Relaxed structures: AlSb

One point defect at a time was put into strained AlSb: Al vacancy; Al-on-Sb antisite; Al interstitial. The perfect cell has 32 atoms. Its lattice was held, and the atoms relaxed.

AlSb (Cmc21), under -1% of biaxial strain in the (10-10) plane, relaxed in PBE (VASP):
{"group": "Cmc2_1", "cell": {"a": 4.35, "b": 7.659, "c": 7.161}, "sites": [["Al", "4a", 0, 0.333, 0.0001], ["Sb", "4a", 0, 0.3355, 0.6248]]}

A neutral Al vacancy in AlSb (Cmc21), under -1% of biaxial strain in the (10-10) plane, 32-atom cell, spin-polarized, relaxed in PBE (VASP):
31
Lattice="0 7.1609 -7.6593 0 7.1609 7.6593 8.7004 7.1609 0" pbc="T T T"
Sb 6.772 11.531 -6.266
Sb 0 8.052 -5.079
Al 4.417 10.75 -5.124
Sb 0 4.366 -2.854
Al 0 7.061 -2.553
Sb 0 11.661 -2.575
Al 4.359 7.166 -2.542
Sb 4.349 11.625 -2.545
Al 4.341 14.327 -2.542
Al 2.098 3.603 -1.321
Sb 2.157 8.048 -1.263
Sb 6.547 8.051 -1.25
Al 6.602 10.764 -1.321
Sb 6.544 15.209 -1.263
Al 2.148 10.755 -1.21
Al 6.552 17.916 -1.21
Sb 2.181 4.508 1.245
Sb 6.519 11.668 1.245
Al 6.544 7.07 1.28
Al 2.093 7.213 1.317
Al 2.156 14.231 1.28
Al 6.607 14.374 1.317
Sb 1.928 11.531 1.393
Al 4.283 10.75 2.535
Al 0 3.577 2.55
Sb 4.356 8.039 2.554
Sb 0 8.392 2.567
Sb 4.345 15.2 2.554
Al 0 7.209 5.01
Sb 4.351 11.625 5.114
Sb 2.154 8.051 6.409

A neutral Al-on-Sb antisite in AlSb (Cmc21), under -1% of biaxial strain in the (10-10) plane, 32-atom cell, spin-polarized, relaxed in PBE (VASP):
32
Lattice="0 7.1609 -7.6593 0 7.1609 7.6593 8.7004 7.1609 0" pbc="T T T"
Sb 6.546 11.654 -6.386
Sb 0 8.051 -5.098
Al 4.371 10.74 -5.104
Sb 0 4.504 -2.575
Al 4.365 7.163 -2.559
Sb 0 11.639 -2.554
Sb 4.354 11.636 -2.561
Al 4.335 14.324 -2.559
Al 0 7.186 -2.549
Al 2.159 3.577 -1.282
Sb 2.184 8.06 -1.257
Sb 6.545 8.05 -1.269
Al 2.176 10.747 -1.262
Al 6.541 10.738 -1.282
Sb 6.516 15.221 -1.257
Al 6.524 17.908 -1.262
Sb 2.182 4.458 1.261
Al 2.042 7.141 1.28
Al 6.496 7.172 1.276
Sb 6.518 11.619 1.261
Sb 2.155 11.654 1.273
Al 2.204 14.333 1.276
Al 6.658 14.302 1.28
Al 0 3.572 2.566
Al 0 8.103 2.603
Sb 4.273 8.052 2.554
Al 0 10.653 2.574
Al 4.33 10.74 2.555
Sb 4.427 15.213 2.554
Al 0 7.172 5.017
Sb 4.347 11.636 5.098
Sb 2.155 8.05 6.391

A neutral Al interstitial in AlSb (Cmc21), under -1% of biaxial strain in the (10-10) plane, 32-atom cell, relaxed in PBE (VASP):
33
Lattice="0 7.1609 -7.6593 0 7.1609 7.6593 8.7004 7.1609 0" pbc="T T T"
Sb 6.48 11.631 -6.435
Al 4.346 10.741 -5.092
Sb 8.698 15.216 -5.076
Al 0.003 7.156 -2.551
Al 4.347 7.156 -2.551
Sb 0.002 11.634 -2.566
Sb 4.349 11.634 -2.566
Sb 8.69 11.624 -2.572
Al 4.353 14.318 -2.543
Sb 2.175 8.043 -1.266
Sb 6.522 8.045 -1.271
Al 2.175 10.728 -1.297
Al 6.516 10.725 -1.291
Sb 6.529 15.206 -1.271
Al 6.535 17.886 -1.291
Al 2.175 3.6 -1.209
Al 6.578 7.142 1.242
Sb 6.571 11.631 1.225
Al 6.473 14.303 1.242
Sb 2.175 4.496 1.312
Al 2.175 7.181 1.269
Sb 2.175 11.599 1.251
Al 2.175 14.286 1.353
Al 4.408 10.758 2.515
Al 8.643 17.919 2.515
Al 0.004 3.58 2.568
Sb 4.392 8.037 2.552
Sb 4.353 15.216 2.584
Sb 8.658 15.198 2.552
Al 2.175 9.602 3.864
Sb 4.361 11.624 5.087
Al 8.697 14.318 5.116
Sb 2.175 8.034 6.457
